Relaxed structures: In2O3

Shear strain was applied to In2O3 between [0001] and [1-100]. The strain is the decrease of the right angle between them, in hundredths of a radian. Only the atoms relaxed in the strained cells.

In2O3 (R-3c), +0.75% shear strain between [0001] and [1-100], relaxed in HSE06 (VASP):
{"group": "C2/c", "cell": {"a": 9.526, "b": 5.5, "c": 5.787, "beta": 122.85}, "sites": [["In", "8f", 0.1069, 0.2501, 0.0704], ["O", "4e", 0, 0.0468, 0.25], ["O", "8f", 0.1486, 0.3982, 0.7496]]}

In2O3 (R-3c), +0.75% shear strain between [0001] and [1-100], relaxed in PBEsol (VASP):
{"group": "C2/c", "cell": {"a": 9.558, "b": 5.518, "c": 5.783, "beta": 123.0}, "sites": [["In", "8f", 0.1076, 0.2501, 0.0723], ["O", "4e", 0, 0.0455, 0.25], ["O", "8f", 0.148, 0.3975, 0.7494]]}

In2O3 (R-3c), +0.75% shear strain between [0001] and [1-100], relaxed in r2SCAN (VASP):
{"group": "C2/c", "cell": {"a": 9.558, "b": 5.519, "c": 5.794, "beta": 122.93}, "sites": [["In", "8f", 0.1072, 0.2501, 0.0713], ["O", "4e", 0, 0.0464, 0.25], ["O", "8f", 0.1484, 0.398, 0.7495]]}

In2O3 (R-3c), +1.5% shear strain between [0001] and [1-100], relaxed in HSE06 (VASP):
{"group": "C2/c", "cell": {"a": 9.526, "b": 5.5, "c": 5.767, "beta": 122.54}, "sites": [["In", "8f", 0.1071, 0.2502, 0.0704], ["O", "4e", 0, 0.0466, 0.25], ["O", "8f", 0.1487, 0.3979, 0.7492]]}

In2O3 (R-3c), +1.5% shear strain between [0001] and [1-100], relaxed in PBEsol (VASP):
{"group": "C2/c", "cell": {"a": 9.558, "b": 5.518, "c": 5.763, "beta": 122.7}, "sites": [["In", "8f", 0.1077, 0.2502, 0.0723], ["O", "4e", 0, 0.0452, 0.25], ["O", "8f", 0.148, 0.3971, 0.7489]]}

In2O3 (R-3c), +1.5% shear strain between [0001] and [1-100], relaxed in r2SCAN (VASP):
{"group": "C2/c", "cell": {"a": 9.559, "b": 5.519, "c": 5.774, "beta": 122.63}, "sites": [["In", "8f", 0.1074, 0.2502, 0.0713], ["O", "4e", 0, 0.0461, 0.25], ["O", "8f", 0.1485, 0.3976, 0.749]]}

In2O3 (R-3c), +2.25% shear strain between [0001] and [1-100], relaxed in HSE06 (VASP):
{"group": "C2/c", "cell": {"a": 9.527, "b": 5.5, "c": 5.747, "beta": 122.24}, "sites": [["In", "8f", 0.1072, 0.2502, 0.0704], ["O", "4e", 0, 0.0463, 0.25], ["O", "8f", 0.1488, 0.3976, 0.7488]]}

In2O3 (R-3c), +2.25% shear strain between [0001] and [1-100], relaxed in PBEsol (VASP):
{"group": "C2/c", "cell": {"a": 9.558, "b": 5.518, "c": 5.743, "beta": 122.4}, "sites": [["In", "8f", 0.1078, 0.2503, 0.0723], ["O", "4e", 0, 0.0449, 0.25], ["O", "8f", 0.1481, 0.3967, 0.7483]]}

In2O3 (R-3c), +2.25% shear strain between [0001] and [1-100], relaxed in r2SCAN (VASP):
{"group": "C2/c", "cell": {"a": 9.559, "b": 5.519, "c": 5.754, "beta": 122.33}, "sites": [["In", "8f", 0.1075, 0.2502, 0.0714], ["O", "4e", 0, 0.0458, 0.25], ["O", "8f", 0.1485, 0.3972, 0.7485]]}
